Computed properties of Ge4Se3Te (Cmc21)

The starting structure is that of GeSe (Pnma), with 1/4 of the Se replaced by Te in one ordered arrangement.

How was it computed?
Structure relaxed by rev-vdW-DF2 in the program VASP. Also run on that structure: LAK (VASP).

Computing times, on virtual CPUs of a shared AMD EPYC server
Method | k-points | One run
rev-vdW-DF2 (VASP) | 4×4×2 | 3.1 min on 6 CPUs
LAK (VASP) | 4×4×2 | 11 min on 4 CPUs
One run is the wall time to compute the 16-atom cell from scratch, at fixed geometry with those k-points, plus any analysis of its bands, orbitals and charges, which differs between methods.

Spin-orbit coupling is left out of the properties listed below, though the crystal holds Te.

What does the calculation predict?
Property | Method and value
Band gap (eV) | rev-vdW-DF2 gives 0.47, LAK gives 0.73
Formation energy (eV/atom) | rev-vdW-DF2 gives −0.189
Volume per atom (Å³) | rev-vdW-DF2 gives 24.89
Harmonic-mean electron mass (m_e) | rev-vdW-DF2 gives 0.210
Harmonic-mean hole mass (m_e) | rev-vdW-DF2 gives 0.34

In rev-vdW-DF2 the gap is indirect; the valence edge is mainly Se p and Te p; the conduction edge is mainly Ge p.

What has been measured?
A sample of this composition has been made, with a cell that fits R3m (Shekhawat et al., 2021).

Where are the atoms?
{"space_group": "Cmc21 (No. 36)", "abc_angstrom": [7.967, 8.869, 11.273], "angles": [90, 90, 90], "sites": [["Ge", "4a", 0, 0.5643, 0.3806], ["Ge", "8b", 0.2375, 0.3309, 0.1292], ["Ge", "4a", 0, 0.0693, 0.37], ["Se", "8b", 0.2526, 0.3741, 0.3538], ["Se", "4a", 0, 0.1298, 0.145], ["Te", "4a", 0, 0.6237, 0.1384]]}